P4S3Se3 (Cm)

The starting structure is that of As2Se3 (C2/m), with half of the Se replaced by S and As replaced by P in one ordered arrangement.

We optimised the atoms and lattice with plane-wave PBE+D3(BJ) in GPAW, keeping the symmetry.

Computing times, on virtual CPUs of a shared server
Method | k-points | One run
PBE+D3(BJ) (GPAW) | 10×10×4 | 2.3 min on 6 CPUs
r2SCAN (VASP) | 10×10×4 | not given
One run is the wall time to compute the 10-atom cell from scratch, at fixed geometry with those k-points, plus any analysis of its bands, orbitals and charges, which differs between methods.

The density of states is a broadened average over interpolated bands, and can be 20% or more from the value at the Fermi level itself. The orbitals' densities at the program's own Fermi level add up to more than the PBE+D3(BJ) density of states. Two such values in three are over 10% too low, and some by half. The formation energy's elemental references include orthorhombic P and the S8 molecule.

The crystal is monoclinic, Cm (No. 8), with a = 12.805 Å, b = 3.479 Å, c = 8.918 Å, β = 92.1°. Its sites are P 2a (0.3945, 0, 0.572), 2a (0.6104, 0, 0.423), 2a (0.7972, 0, 0.861), 2a (0.2039, 0, 0.146); S 2a (0.9629, 0, 0.703), 2a (0.0390, 0, 0.290), 2a (0.7612, 0, 0.330); Se 2a (0.2284, 0, 0.668), 2a (0.6283, 0, 0.974), 2a (0.3742, 0, 0.032).

Property | PBE+D3(BJ)
Formation energy (eV/atom) | −0.067
Volume per atom (Å³) | 19.85
Density of states at E_F (states/eV per atom) | 0.10

It has no band gap in PBE+D3(BJ), and the states at the Fermi level are mainly Se p and S p. Local-orbital vdW-DF in the program SIESTA has no result, as its relaxation didn't settle in 14 steps.